Crystal record: Sc2Se3 (R-3c)

This crystal was modelled from In2O3 (R-3c) by replacing O by Se, then replacing In by Sc.

How was it computed?
VASP relaxed the cell in r2SCAN, with PBE PAW potentials (Sc_sv, Se), a 450 eV cutoff, Gaussian smearing of 0.1 eV. That geometry also served for revTPSS (VASP). A copy was also relaxed with PBE (GPAW) and the machine-learned potential PET-OMAD-S.

Computing times, on virtual CPUs of a shared server
Method | k-points | One run
r2SCAN (VASP) | 6×6×6 | not given
r2SCAN (GPAW) | 6×6×6 | 13 min on 8 CPUs
PBE (GPAW) | 6×6×6 | 6.8 min on 4 CPUs
revTPSS (VASP) | 6×6×6 | not given
PET-OMAD-S | n/a | under 1 s on 1 CPU
One run is the wall time to compute the 10-atom cell from scratch, at fixed geometry with those k-points, plus any analysis of its bands, orbitals and charges, which differs between methods.

Where are the atoms?
data_Sc2Se3
_symmetry_space_group_name_H-M 'R-3c'
_symmetry_Int_Tables_number 167
_cell_length_a 6.752
_cell_length_b 6.752
_cell_length_c 18.513
_cell_angle_alpha 90
_cell_angle_beta 90
_cell_angle_gamma 120
loop_
_atom_site_label
_atom_site_fract_x
_atom_site_fract_y
_atom_site_fract_z
Se1 0 0.6871 0.25
Sc1 0 0 0.156

Sc has 6 Se at 2.68 to 2.74 Å.

What does the calculation predict?
Property | r2SCAN | PBE | PET-OMAD-S | revTPSS
Band gap (eV) | 1.47 | 1.10 | n/a | 1.23
Formation energy (eV/atom) | −1.934 | −1.672 | −1.676 | n/a
Volume per atom (Å³) | 24.36 | 24.49 | 23.56 | n/a
Bulk modulus (GPa) | n/a | n/a | 67 | n/a
Harmonic-mean electron mass (m_e) | 1.079 | 1.090 | n/a | n/a
Harmonic-mean hole mass (m_e) | 0.34 | 0.30 | n/a | n/a

In r2SCAN the gap is indirect; the valence edge is mainly Se p; the conduction edge is mainly Sc d.

What is known of its stability?
At 0 K, PET-OMAD-S finds no imaginary vibration in a supercell of 80 atoms.